Computed properties of LaIn2ScO6 (R3)

LaIn2ScO6 was modelled from Y3ScO6 (R3; itself made from Y2O3 by substitution) by replacing Y by In, then replacing 33.3% of the In by La in an ordered pattern.

How was it computed?
We optimised the atoms and lattice with plane-wave PBEsol in VASP, keeping the symmetry. We then ran MS2 (GPAW) on the result. For comparison we relaxed it with the machine-learned potential SevenNet-0.

Computing times, on virtual CPUs of a shared server
Method | k-points | One run
PBEsol (VASP) | 6×6×6 | not given
MS2 (GPAW) | 6×6×6 | 35 min on 8 CPUs
SevenNet-0 | n/a | under 1 s on 1 CPU
One run is the wall time to compute the 10-atom cell from scratch, at fixed geometry with those k-points, plus any analysis of its bands, orbitals and charges, which differs between methods.

What does the calculation predict?
Band gap (eV): PBEsol gives 2.59, MS2 gives 2.94
Formation energy (eV/atom): PBEsol gives −2.590, SevenNet-0 gives −2.535
Volume per atom (Å³): PBEsol gives 13.28, SevenNet-0 gives 13.85
Bulk modulus (GPa): SevenNet-0 gives 132
Harmonic-mean electron mass (m_e): PBEsol gives 0.343

In PBEsol the gap is indirect; the valence edge is mainly O p.

What is known of its stability?
At 0 K, SevenNet-0 finds no imaginary vibration in a supercell of 80 atoms.

Where are the atoms?
data_LaIn2ScO6
_symmetry_space_group_name_H-M 'R3'
_symmetry_Int_Tables_number 146
_cell_length_a 5.594
_cell_length_b 5.594
_cell_length_c 14.706
_cell_angle_alpha 90
_cell_angle_beta 90
_cell_angle_gamma 120
loop_
_atom_site_label
_atom_site_fract_x
_atom_site_fract_y
_atom_site_fract_z
O1 0.653 0.0259 0.09
O2 0.3144 0.0607 0.2516
Sc1 0 0 0.8505
La1 0 0 0.6243
In1 0 0 0.3572
In2 0 0 0.1432

La has 6 O at 2.33 to 2.57 Å; Sc has 6 O at 2.05 to 2.18 Å; In has 6 O at 2.14 to 2.27 Å.